Relaxed structures: ZnSb

A uniaxial stress strained ZnSb along [100]. Positive strain is tensile. The atoms and the rest of the lattice relaxed, so that the only stress is the imposed one.

ZnSb (Pbca), relaxed in r2SCAN:
{"group": "Pbca", "cell": {"a": 6.216, "b": 7.737, "c": 8.135}, "sites": [["Sb", "8c", 0.1413, 0.0835, 0.1087], ["Zn", "8c", 0.037, 0.6042, 0.8732]]}

ZnSb (Pbca), relaxed in r2SCAN+rVV10:
{"group": "Pbca", "cell": {"a": 6.182, "b": 7.697, "c": 8.084}, "sites": [["Sb", "8c", 0.142, 0.0841, 0.1089], ["Zn", "8c", 0.0379, 0.6043, 0.8731]]}

ZnSb (Pbca), -2% uniaxial strain along [100], relaxed in r2SCAN:
{"group": "Pbca", "cell": {"a": 6.093, "b": 7.772, "c": 8.179}, "sites": [["Sb", "8c", 0.1411, 0.0838, 0.1093], ["Zn", "8c", 0.0369, 0.6037, 0.8732]]}

ZnSb (Pbca), -2% uniaxial strain along [100], relaxed in PBEsol:
{"group": "Pbca", "cell": {"a": 6.024, "b": 7.714, "c": 8.103}, "sites": [["Sb", "8c", 0.142, 0.0853, 0.1109], ["Zn", "8c", 0.0407, 0.6043, 0.8731]]}

ZnSb (Pbca), -2% uniaxial strain along [100], relaxed in r2SCAN+rVV10:
{"group": "Pbca", "cell": {"a": 6.058, "b": 7.733, "c": 8.129}, "sites": [["Sb", "8c", 0.1416, 0.0844, 0.1096], ["Zn", "8c", 0.0379, 0.6039, 0.873]]}

ZnSb (Pbca), -1% uniaxial strain along [100], relaxed in r2SCAN:
{"group": "Pbca", "cell": {"a": 6.155, "b": 7.752, "c": 8.158}, "sites": [["Sb", "8c", 0.1412, 0.0836, 0.1089], ["Zn", "8c", 0.0369, 0.6038, 0.8732]]}

ZnSb (Pbca), -1% uniaxial strain along [100], relaxed in PBEsol:
{"group": "Pbca", "cell": {"a": 6.085, "b": 7.696, "c": 8.078}, "sites": [["Sb", "8c", 0.1423, 0.085, 0.1105], ["Zn", "8c", 0.0405, 0.6046, 0.8732]]}

ZnSb (Pbca), -1% uniaxial strain along [100], relaxed in r2SCAN+rVV10:
{"group": "Pbca", "cell": {"a": 6.12, "b": 7.714, "c": 8.107}, "sites": [["Sb", "8c", 0.1418, 0.0843, 0.1092], ["Zn", "8c", 0.0378, 0.604, 0.873]]}

ZnSb (Pbca), +1% uniaxial strain along [100], relaxed in r2SCAN:
{"group": "Pbca", "cell": {"a": 6.279, "b": 7.718, "c": 8.113}, "sites": [["Sb", "8c", 0.1414, 0.0835, 0.1083], ["Zn", "8c", 0.0375, 0.6044, 0.8732]]}

ZnSb (Pbca), +1% uniaxial strain along [100], relaxed in PBEsol:
{"group": "Pbca", "cell": {"a": 6.208, "b": 7.66, "c": 8.032}, "sites": [["Sb", "8c", 0.1429, 0.0848, 0.1097], ["Zn", "8c", 0.0405, 0.6052, 0.8732]]}

ZnSb (Pbca), +1% uniaxial strain along [100], relaxed in r2SCAN+rVV10:
{"group": "Pbca", "cell": {"a": 6.244, "b": 7.679, "c": 8.062}, "sites": [["Sb", "8c", 0.1421, 0.0841, 0.1086], ["Zn", "8c", 0.0383, 0.6046, 0.873]]}

ZnSb (Pbca), +2% uniaxial strain along [100], relaxed in r2SCAN:
{"group": "Pbca", "cell": {"a": 6.341, "b": 7.702, "c": 8.091}, "sites": [["Sb", "8c", 0.1414, 0.0835, 0.108], ["Zn", "8c", 0.0383, 0.6049, 0.8731]]}

ZnSb (Pbca), +2% uniaxial strain along [100], relaxed in PBEsol:
{"group": "Pbca", "cell": {"a": 6.27, "b": 7.643, "c": 8.009}, "sites": [["Sb", "8c", 0.143, 0.0848, 0.1093], ["Zn", "8c", 0.0409, 0.6056, 0.8731]]}

ZnSb (Pbca), +2% uniaxial strain along [100], relaxed in r2SCAN+rVV10:
{"group": "Pbca", "cell": {"a": 6.306, "b": 7.663, "c": 8.04}, "sites": [["Sb", "8c", 0.1421, 0.0841, 0.1082], ["Zn", "8c", 0.039, 0.605, 0.873]]}

ZnSb (Pbca), +2% uniaxial strain along [100], other dimensions held, relaxed in r2SCAN:
{"group": "Pbca", "cell": {"a": 6.341, "b": 7.734, "c": 8.135}, "sites": [["Sb", "8c", 0.141, 0.0832, 0.108], ["Zn", "8c", 0.0375, 0.6046, 0.8732]]}

ZnSb (Pbca), +2% uniaxial strain along [100], other dimensions held, relaxed in PBEsol:
{"group": "Pbca", "cell": {"a": 6.27, "b": 7.677, "c": 8.055}, "sites": [["Sb", "8c", 0.1425, 0.0845, 0.1093], ["Zn", "8c", 0.0403, 0.6052, 0.8732]]}

ZnSb (Pbca), +2% uniaxial strain along [100], other dimensions held, relaxed in r2SCAN+rVV10:
{"group": "Pbca", "cell": {"a": 6.306, "b": 7.696, "c": 8.085}, "sites": [["Sb", "8c", 0.1417, 0.0838, 0.1082], ["Zn", "8c", 0.0383, 0.6047, 0.8731]]}
